Computed properties of Rb3As5O9 (P31m)

Rb3As5O9 was built from Cs3As5O9 (P31m) by replacing Cs by Rb.

How was it computed?
VASP relaxed the cell in PBE, with PBE PAW potentials (O, As, Rb_sv), a 520 eV cutoff, Gaussian smearing of 0.02 eV. That geometry also served for the hybrid HSE06 (VASP). A copy was also relaxed with the machine-learned potential SevenNet-l3i5.

Computing times, on virtual CPUs of a shared server
Method | k-points | One run
PBE (VASP) | 3×3×4 | 3.7 min on 1 CPU
HSE06 (VASP) | 2×2×2 | 6.7 min on 4 CPUs
SevenNet-l3i5 | n/a | 1.1 s on 1 CPU
One run is the wall time to compute the 17-atom cell from scratch, at fixed geometry with those k-points, plus any analysis of its bands, orbitals and charges, which differs between methods.

Where are the atoms?
The crystal is trigonal, P31m (No. 157), with a = 8.576 Å, c = 5.981 Å. Its sites are O 6d (0.2754, 0.4646, 0.637), 3c (0, 0.6725, 0.229); As 2b (1/3, 2/3, 0.475), 3c (0, 0.7428, 0.496); Rb 3c (0, 0.3875, 0.982). Rb has 7 O at 2.86 to 3.43 Å; As has 3 O at 1.71 to 1.90 Å.

What is known of its stability?
At 0 K, SevenNet-l3i5 finds no imaginary vibration in a supercell of 34 atoms.

What does the calculation predict?
Property | Method and value
Band gap (eV) | PBE gives 3.05, HSE06 gives 4.23
Formation energy (eV/atom) | PBE gives −1.448, SevenNet-l3i5 gives −1.441
Volume per atom (Å³) | PBE gives 22.41, SevenNet-l3i5 gives 22.04
Bulk modulus (GPa) | SevenNet-l3i5 gives 14
Harmonic-mean electron mass (m_e) | PBE gives 0.641

In PBE the gap is nearly direct; the valence edge is mainly O p.